Computed properties of Ti2CuIr (Pccm)

This crystal was built from TiCu (P4/nmm) by making a 2 + 2 superlattice of Cu and Ir (110) planes.

How was it computed?
The geometry is from r2SCAN (VASP, 500 eV cutoff) under symmetry constraints. Values from PBEsol (VASP) and the machine-learned potential PET-OMAD-S follow a separate relaxation.

Computing times, on virtual CPUs of a shared Intel Xeon server
Method | k-points | One run
r2SCAN (VASP) | 8×6×4 | not given
r2SCAN (GPAW) | 8×6×4 | 13 min on 8 CPUs
PBEsol (VASP) | 8×6×4 | not given
PET-OMAD-S | n/a | under 1 s on 1 CPU
One run is the wall time to compute the 16-atom cell from scratch, at fixed geometry with those k-points, plus any analysis of its bands, orbitals and charges, which differs between methods.

The density of states is a broadened average over interpolated bands, and can be 20% or more from the value at the Fermi level itself.

Where are the atoms?
data_Ti2CuIr
_symmetry_space_group_name_H-M 'Pccm'
_symmetry_Int_Tables_number 49
_cell_length_a 5.718
_cell_length_b 9.182
_cell_length_c 4.626
_cell_angle_alpha 90
_cell_angle_beta 90
_cell_angle_gamma 90
loop_
_atom_site_label
_atom_site_fract_x
_atom_site_fract_y
_atom_site_fract_z
Ti1 0.1661 0.6188 0
Ti2 0.1497 0.1162 0
Ir1 0.3354 0.3574 0
Cu1 0.6166 0.1218 0

What does the calculation predict?
Method | Formation energy (eV/atom) | Volume per atom (Å³) | Bulk modulus (GPa) | Density of states within 0.4 eV of E_F (states/eV per atom)
r2SCAN | −0.390 | 15.18 | n/a | 0.80
PBEsol | −0.345 | 14.47 | n/a | 0.89
PET-OMAD-S | −0.369 | 14.48 | 152 | n/a

It has no band gap in r2SCAN, and the states at the Fermi level are mainly Ti d.

What is known of its stability?
At 0 K, PET-OMAD-S finds no imaginary vibration in a supercell of 64 atoms.